Computed properties of Mg3CdIn2Bi2 (Fmmm)

Mg3CdIn2Bi2 was built from Mg2InBi (P4/mmm) by replacing 25% of the Mg by Cd in an ordered pattern.

Method
The DFT code relaxed the cell in r2SCAN, with the DFT code's soft PAW datasets, plane waves to 500 eV, Gaussian smearing of 0.1 eV. A copy was also relaxed with PBEsol and the machine-learned potential SevenNet-0.

Computing times, on virtual CPUs of a shared AMD EPYC server
Method | k-points | One run
r2SCAN | 7×7×7 | 92 s on 1 CPU
PBEsol | 7×7×7 | 70 s on 1 CPU
HSE06 | 6×6×6 | 80 s on 8 CPUs
SevenNet-0 | n/a | under 1 s on 1 CPU
One run is the wall time to compute the 8-atom cell from scratch, at fixed geometry with those k-points, plus any analysis of its bands, orbitals and charges, which differs between methods.

The density of states is a broadened average over interpolated bands, and can be 20% or more from the value at the Fermi level itself.

Structure
The crystal is orthorhombic (Fmmm). Its primitive cell in JSON:
{"lattice_angstrom": [[5.1583, 0.0, 4.3125], [0.0, 4.5346, 4.3125], [-5.1583, 0.0, 4.3125]], "species": ["Cd", "Mg", "Mg", "Mg", "In", "In", "Bi", "Bi"], "fractional": [[0.0, 0.5, 0.0], [0.5, 0.5, 0.5], [0.5, 0.0, 0.0], [0.0, 0.0, 0.5], [0.0, 0.0, 0.0], [0.5, 0.0, 0.5], [0.0, 0.5, 0.5], [0.5, 0.5, 0.0]]}

Properties
Method | Formation energy (eV/atom) | Volume per atom (Å³) | Bulk modulus (GPa) | Density of states within 0.4 eV of E_F (states/eV per atom)
r2SCAN | −0.058 | 25.22 | n/a | 0.35
PBEsol | −0.089 | 24.69 | 47 | 0.39
SevenNet-0 | −0.061 | 26.11 | n/a | n/a

It has no band gap in r2SCAN. It has none in HSE06 either.

Stability
At 0 K, r2SCAN finds a vibration that is very soft or unstable. Its r2SCAN energy of mixing from Mg2InBi and Cd2InBi in the P4/mmm structure is −4 meV/atom.